Relaxed structures: ZnSnCTe

Biaxial strain was applied to ZnSnCTe in the (001) plane. Positive strain is tensile. Indices refer to the conventional cell of the ordered crystal (I212121). On the tetragonal axes of the simpler crystal in which Zn and Sn aren't told apart, (001) is of the type {001}. The atoms and the rest of the lattice relaxed, so that the only stress is the imposed one.

ZnSnCTe (I212121), -2% biaxial strain in the (001) plane, relaxed in PBE (VASP):
{"group": "I2_12_12_1", "cell": {"a": 5.268, "b": 5.383, "c": 12.352}, "sites": [["C", "4b", 0.25, 0.4998, 0.5], ["Sn", "4c", 0, 0.25, 0.9072], ["Te", "4a", 0.2071, 0, 0.25], ["Zn", "4c", 0, 0.25, 0.4341]]}

ZnSnCTe (I212121), -1% biaxial strain in the (001) plane, relaxed in PBE (VASP):
{"group": "I2_12_12_1", "cell": {"a": 5.321, "b": 5.438, "c": 12.244}, "sites": [["C", "4b", 0.25, 0.4995, 0.5], ["Sn", "4c", 0, 0.25, 0.9074], ["Te", "4a", 0.2079, 0, 0.25], ["Zn", "4c", 0, 0.25, 0.434]]}

ZnSnCTe (I212121), +1% biaxial strain in the (001) plane, relaxed in PBE (VASP):
{"group": "I2_12_12_1", "cell": {"a": 5.429, "b": 5.548, "c": 12.033}, "sites": [["C", "4b", 0.25, 0.4989, 0.5], ["Sn", "4c", 0, 0.25, 0.9079], ["Te", "4a", 0.2093, 0, 0.25], ["Zn", "4c", 0, 0.25, 0.4339]]}

ZnSnCTe (I212121), +2% biaxial strain in the (001) plane, relaxed in PBE (VASP):
{"group": "I2_12_12_1", "cell": {"a": 5.483, "b": 5.603, "c": 11.937}, "sites": [["C", "4b", 0.25, 0.4985, 0.5], ["Sn", "4c", 0, 0.25, 0.9084], ["Te", "4a", 0.2108, 0, 0.25], ["Zn", "4c", 0, 0.25, 0.4335]]}

ZnSnCTe (I212121), +2% biaxial strain in the (001) plane, other dimensions held, relaxed in PBE (VASP):
{"group": "I2_12_12_1", "cell": {"a": 5.483, "b": 5.603, "c": 12.138}, "sites": [["C", "4b", 0.25, 0.4987, 0.5], ["Sn", "4c", 0, 0.25, 0.9082], ["Te", "4a", 0.2118, 0, 0.25], ["Zn", "4c", 0, 0.25, 0.4336]]}
